Relaxed structures: PtSb2

In PtSb2, one Sb atom in 32 was replaced by Si or Ga. All runs used one cell of 48 atoms, in which the atoms and the lattice relaxed.

Si substituting for Sb in PtSb2 (Pa-3), 1 in 32, relaxed in r2SCAN:
{"group": "R3", "cell": {"a": 18.328, "c": 11.254}, "sites": [["Pt", "3a", 0, 0, 0.2488], ["Pt", "9b", 0.0001, 0.25, 0.2503], ["Pt", "9b", 0.0832, 0.9168, 0.9166], ["Pt", "9b", 0.0836, 0.6669, 0.9172], ["Pt", "9b", 0.1578, 0.0789, 0.5853], ["Pt", "9b", 0.1667, 0.8332, 0.583], ["Sb", "3a", 0, 0, 0.8598], ["Sb", "9b", 0.0001, 0.125, 0.1239], ["Sb", "9b", 0.0004, 0.8765, 0.3758], ["Sb", "9b", 0.0007, 0.3755, 0.3756], ["Sb", "9b", 0.0418, 0.2073, 0.4586], ["Sb", "9b", 0.0423, 0.7075, 0.4575], ["Sb", "9b", 0.0424, 0.8355, 0.7081], ["Sb", "9b", 0.1666, 0.3334, 0.9606], ["Sb", "9b", 0.1671, 0.7085, 0.7088], ["Sb", "9b", 0.1677, 0.4597, 0.4576], ["Sb", "9b", 0.1679, 0.832, 0.2099], ["Si", "3a", 0, 0, 0.6247]]}

Si substituting for Sb in PtSb2 (Pa-3), 1 in 32, relaxed in PBE:
{"group": "R3", "cell": {"a": 18.455, "c": 11.342}, "sites": [["Pt", "3a", 0, 0, 0.9987], ["Pt", "9b", 0.0002, 0.2501, 0.0003], ["Pt", "9b", 0.0831, 0.9168, 0.6668], ["Pt", "9b", 0.0836, 0.6669, 0.6672], ["Pt", "9b", 0.157, 0.0784, 0.3354], ["Pt", "9b", 0.1667, 0.8332, 0.333], ["Sb", "3a", 0, 0, 0.6093], ["Sb", "9b", 0.0001, 0.8763, 0.1254], ["Sb", "9b", 0.0004, 0.3754, 0.1254], ["Sb", "9b", 0.0005, 0.1253, 0.8741], ["Sb", "9b", 0.0416, 0.2075, 0.2087], ["Sb", "9b", 0.0422, 0.7076, 0.2075], ["Sb", "9b", 0.0428, 0.8361, 0.4579], ["Sb", "9b", 0.1665, 0.3333, 0.7104], ["Sb", "9b", 0.1668, 0.7083, 0.4588], ["Sb", "9b", 0.1681, 0.8317, 0.9607], ["Sb", "9b", 0.1682, 0.46, 0.2078], ["Si", "3a", 0, 0, 0.3736]]}

Ga substituting for Sb in PtSb2 (Pa-3), 1 in 32, relaxed in r2SCAN:
{"group": "R3", "cell": {"a": 18.378, "c": 11.239}, "sites": [["Ga", "3a", 0, 0, 0.3703], ["Pt", "3a", 0, 0, 0.0003], ["Pt", "9b", 0, 0.4999, 0.9998], ["Pt", "9b", 0.083, 0.166, 0.6668], ["Pt", "9b", 0.0841, 0.4169, 0.667], ["Pt", "9b", 0.0843, 0.6675, 0.6674], ["Pt", "9b", 0.1649, 0.0825, 0.3336], ["Sb", "3a", 0, 0, 0.6126], ["Sb", "9b", 0.0002, 0.8763, 0.1275], ["Sb", "9b", 0.0005, 0.3752, 0.1256], ["Sb", "9b", 0.0008, 0.5004, 0.3767], ["Sb", "9b", 0.0012, 0.5007, 0.6266], ["Sb", "9b", 0.0412, 0.2073, 0.2092], ["Sb", "9b", 0.0417, 0.8353, 0.4576], ["Sb", "9b", 0.0422, 0.7074, 0.2078], ["Sb", "9b", 0.1245, 0.0002, 0.8743], ["Sb", "9b", 0.1672, 0.7086, 0.4586], ["Sb", "9b", 0.1674, 0.459, 0.2071]]}

Ga substituting for Sb in PtSb2 (Pa-3), 1 in 32, relaxed in PBE:
{"group": "R3", "cell": {"a": 18.515, "c": 11.322}, "sites": [["Ga", "3a", 0, 0, 0.3815], ["Pt", "3a", 0, 0, 0.7497], ["Pt", "9b", 0.0006, 0.2498, 0.7496], ["Pt", "9b", 0.0008, 0.7509, 0.7492], ["Pt", "9b", 0.0823, 0.9175, 0.4163], ["Pt", "9b", 0.1659, 0.0829, 0.0832], ["Pt", "9b", 0.1666, 0.3333, 0.0836], ["Sb", "3a", 0, 0, 0.1374], ["Sb", "9b", 0.0001, 0.8761, 0.6228], ["Sb", "9b", 0.0013, 0.6259, 0.8754], ["Sb", "9b", 0.0417, 0.8335, 0.9582], ["Sb", "9b", 0.0418, 0.3334, 0.9578], ["Sb", "9b", 0.042, 0.2075, 0.2093], ["Sb", "9b", 0.1245, 0.0002, 0.8754], ["Sb", "9b", 0.1669, 0.4592, 0.2073], ["Sb", "9b", 0.1671, 0.3342, 0.7071], ["Sb", "9b", 0.1671, 0.8327, 0.4559], ["Sb", "9b", 0.169, 0.7087, 0.9593]]}
